Relaxed structures: Ta5W2VC8

One point defect at a time was put into Ta5W2VC8: C vacancy (next to 2 Ta, 2 V and 2 W); W vacancy (site 1 of 2). The perfect cell has 48 atoms. Its lattice was held, and the atoms relaxed.

Ta5W2VC8 (Cm), relaxed in r2SCAN:
{"group": "Cm", "cell": {"a": 10.32, "b": 3.11, "c": 10.863, "beta": 99.97}, "sites": [["C", "2a", 0.1215, 0, 0.1843], ["C", "2a", 0.1228, 0, 0.6876], ["C", "2a", 0.1242, 0.5, 0.9319], ["C", "2a", 0.1297, 0.5, 0.4424], ["C", "2a", 0.3739, 0, 0.5635], ["C", "2a", 0.374, 0, 0.0623], ["C", "2a", 0.3775, 0.5, 0.3156], ["C", "2a", 0.3789, 0.5, 0.8113], ["Ta", "2a", 0.0015, 0, 0.5088], ["Ta", "2a", 0.0019, 0.5, 0.2535], ["Ta", "2a", 0.2468, 0, 0.8659], ["Ta", "2a", 0.2507, 0.5, 0.1295], ["Ta", "2a", 0.4987, 0.5, 0.9953], ["V", "2a", 0.488, 0, 0.7515], ["W", "2a", 0.2487, 0, 0.3654], ["W", "2a", 0.2612, 0.5, 0.6311]]}

Ta5W2VC8 (Cm), relaxed in PBEsol:
{"group": "Cm", "cell": {"a": 10.268, "b": 3.095, "c": 10.778, "beta": 99.97}, "sites": [["C", "2a", 0.1214, 0, 0.6882], ["C", "2a", 0.1225, 0, 0.1857], ["C", "2a", 0.1254, 0.5, 0.9321], ["C", "2a", 0.1286, 0.5, 0.4423], ["C", "2a", 0.3726, 0, 0.565], ["C", "2a", 0.3747, 0, 0.0615], ["C", "2a", 0.3752, 0.5, 0.3153], ["C", "2a", 0.3805, 0.5, 0.8091], ["Ta", "2a", 0.0013, 0.5, 0.2534], ["Ta", "2a", 0.2492, 0, 0.867], ["Ta", "2a", 0.2507, 0.5, 0.1281], ["Ta", "2a", 0.4995, 0.5, 0.9951], ["Ta", "2a", 0.4996, 0.5, 0.5064], ["V", "2a", 0.4948, 0, 0.7513], ["W", "2a", 0.2486, 0, 0.3693], ["W", "2a", 0.2553, 0.5, 0.6301]]}

A neutral C vacancy (next to 2 Ta, 2 V and 2 W) in Ta5W2VC8 (Cm), 48-atom cell, relaxed in r2SCAN:
47
Lattice="5.1599 -4.665 -0.0012 -5.1599 -4.665 0.0012 1.8787 0 -10.6992" pbc="T T T"
Ta 1.878 -6.231 -10.635
Ta -3.292 -4.665 -10.579
Ta 1.878 -3.099 -10.635
C 0.457 -7.775 -9.955
C 0.442 -4.665 -10.009
C 0.457 -1.555 -9.955
Ta -0.918 -6.23 -9.274
Ta 4.188 -4.665 -9.33
Ta -0.918 -3.1 -9.274
C 2.782 -6.197 -8.643
C -2.424 -4.665 -8.643
C 2.782 -3.133 -8.643
V 1.499 -7.63 -8.075
V 1.378 -4.665 -8.063
V 1.499 -1.7 -8.075
C 0.043 -6.238 -7.364
C 0.043 -3.092 -7.364
W -1.447 -4.665 -6.804
W 3.659 -6.289 -6.678
W 3.659 -3.041 -6.678
C 2.355 -7.797 -6.079
C 2.355 -1.533 -6.079
C 2.405 -4.665 -6.042
Ta 0.948 -6.207 -5.446
Ta 0.948 -3.123 -5.446
Ta -4.144 -4.665 -5.298
C -0.468 -7.789 -4.767
C -0.468 -1.541 -4.767
C -0.492 -4.665 -4.717
W -1.883 -6.321 -3.977
W -1.883 -3.009 -3.977
W 3.337 -4.665 -3.924
C 1.864 -6.211 -3.368
C -3.234 -4.665 -3.382
C 1.864 -3.119 -3.368
Ta 0.42 -7.799 -2.717
Ta 0.5 -4.665 -2.725
Ta 0.42 -1.531 -2.717
C -0.923 -6.211 -2.006
C -0.923 -3.119 -2.006
C 4.248 -4.665 -1.942
Ta 2.83 -6.211 -1.371
Ta -2.378 -4.665 -1.351
Ta 2.83 -3.119 -1.371
C 1.4 -7.771 -0.666
C 1.4 -1.559 -0.666
C 1.412 -4.665 -0.611

A neutral C vacancy (next to 2 Ta, 2 V and 2 W) in Ta5W2VC8 (Cm), 48-atom cell, relaxed in PBEsol:
47
Lattice="5.1342 -4.6419 0 -5.1342 -4.6419 0 1.8668 0 -10.615" pbc="T T T"
Ta 1.86 -6.196 -10.56
Ta 1.86 -3.087 -10.56
Ta 6.981 -4.642 -10.521
C 0.453 -7.737 -9.87
C 0.435 -4.642 -9.916
C 0.453 -1.547 -9.87
Ta 4.16 -4.642 -9.26
Ta -0.935 -6.201 -9.208
Ta -0.935 -3.083 -9.208
C 2.759 -6.162 -8.565
C -2.424 -4.642 -8.56
C 2.759 -3.122 -8.565
V 1.475 -7.59 -8.014
V 1.372 -4.642 -8.013
V 1.475 -1.694 -8.014
C 0.039 -6.201 -7.309
C 0.039 -3.082 -7.309
W -1.409 -4.642 -6.707
W 3.652 -6.261 -6.61
W 3.652 -3.023 -6.61
C 2.334 -7.758 -6.043
C 2.39 -4.642 -6.011
C 2.334 -1.526 -6.043
Ta 0.947 -6.183 -5.383
Ta 0.947 -3.101 -5.383
Ta -4.132 -4.642 -5.271
C -0.468 -7.749 -4.718
C -0.479 -4.642 -4.684
C -0.468 -1.535 -4.718
W -1.858 -6.233 -3.974
W -1.858 -3.051 -3.974
W 3.302 -4.642 -3.925
C -3.226 -4.642 -3.353
C 1.879 -6.184 -3.34
C 1.879 -3.1 -3.34
Ta 0.443 -7.746 -2.697
Ta 0.476 -4.642 -2.687
Ta 0.443 -1.537 -2.697
C -0.923 -6.186 -1.996
C 4.222 -4.642 -1.957
C -0.923 -3.098 -1.996
Ta 2.816 -6.186 -1.342
Ta -2.356 -4.642 -1.325
Ta 2.816 -3.098 -1.342
C 1.388 -7.734 -0.657
C 1.388 -1.55 -0.657
C 1.403 -4.642 -0.615

A neutral W vacancy (site 1 of 2) in Ta5W2VC8 (Cm), 48-atom cell, relaxed in r2SCAN:
47
Lattice="5.1599 -4.665 -0.0012 -5.1599 -4.665 0.0012 1.8787 0 -10.6992" pbc="T T T"
Ta 1.902 -6.237 -10.589
Ta 1.902 -3.093 -10.589
C 0.472 -7.772 -9.966
C 0.482 -4.665 -9.987
C 0.472 -1.558 -9.966
Ta 4.272 -4.665 -9.3
Ta -0.929 -6.173 -9.247
Ta -0.929 -3.157 -9.247
C -2.386 -4.665 -8.686
C 2.777 -6.223 -8.626
C 2.777 -3.107 -8.626
V 1.563 -7.859 -7.961
V 1.563 -1.471 -7.961
V 1.204 -4.665 -7.949
C 0.043 -6.226 -7.361
C 5.188 -4.665 -7.361
C 0.043 -3.104 -7.361
W 3.75 -6.374 -6.736
W 3.75 -2.956 -6.736
C 2.363 -7.78 -6.074
C 2.363 -1.55 -6.074
C 2.384 -4.665 -6.05
Ta 0.878 -6.149 -5.406
Ta -4.157 -4.665 -5.447
Ta 0.878 -3.181 -5.406
C -0.492 -7.804 -4.729
C -0.515 -4.665 -4.689
C -0.492 -1.526 -4.729
W -1.879 -6.199 -4.147
W -1.879 -3.131 -4.147
W 3.265 -4.665 -3.882
C 1.87 -6.245 -3.398
C -3.256 -4.665 -3.358
C 1.87 -3.085 -3.398
Ta 0.432 -7.761 -2.709
Ta 0.494 -4.665 -2.651
Ta 0.432 -1.568 -2.709
C -0.937 -6.212 -2.019
C 4.257 -4.665 -2.001
C -0.937 -3.118 -2.019
Ta 2.815 -6.202 -1.386
Ta 2.815 -3.128 -1.386
Ta -2.338 -4.665 -1.343
C 1.412 -7.769 -0.658
C 1.412 -1.561 -0.658
C 1.407 -4.665 -0.622
Ta 5.114 -4.665 -0.037

A neutral W vacancy (site 1 of 2) in Ta5W2VC8 (Cm), 48-atom cell, relaxed in PBEsol:
47
Lattice="5.1342 -4.6419 0 -5.1342 -4.6419 0 1.8668 0 -10.615" pbc="T T T"
Ta 1.875 -6.202 -10.531
Ta 1.875 -3.082 -10.531
C 0.461 -7.734 -9.876
C 0.47 -4.642 -9.897
C 0.461 -1.549 -9.876
Ta -0.942 -6.148 -9.185
Ta 4.215 -4.642 -9.227
Ta -0.942 -3.136 -9.185
C 2.744 -6.19 -8.553
C -2.385 -4.642 -8.593
C 2.744 -3.094 -8.553
V 1.517 -7.809 -7.92
V 1.223 -4.642 -7.898
V 1.517 -1.475 -7.92
C 0.04 -6.189 -7.305
C 5.159 -4.642 -7.304
C 0.04 -3.095 -7.305
W 3.739 -6.325 -6.671
W 3.739 -2.959 -6.671
C 2.364 -7.747 -6.032
C 2.384 -4.642 -6.009
C 2.364 -1.537 -6.032
Ta 0.889 -6.132 -5.363
Ta -4.122 -4.642 -5.401
Ta 0.889 -3.152 -5.363
C -0.48 -7.764 -4.694
C -0.506 -4.642 -4.669
C -0.48 -1.52 -4.694
W -1.855 -6.166 -4.091
W -1.855 -3.117 -4.091
W 3.256 -4.642 -3.885
C 1.874 -6.211 -3.367
C 1.874 -3.073 -3.367
C -3.237 -4.642 -3.336
Ta 0.441 -7.725 -2.684
Ta 0.441 -1.558 -2.684
Ta 0.492 -4.642 -2.638
C -0.934 -6.182 -2.007
C 4.225 -4.642 -1.99
C -0.934 -3.102 -2.007
Ta 2.801 -6.175 -1.353
Ta 2.801 -3.109 -1.353
Ta -2.33 -4.642 -1.326
C 1.401 -7.733 -0.647
C 1.396 -4.642 -0.621
C 1.401 -1.551 -0.647
Ta 5.089 -4.642 -0.016
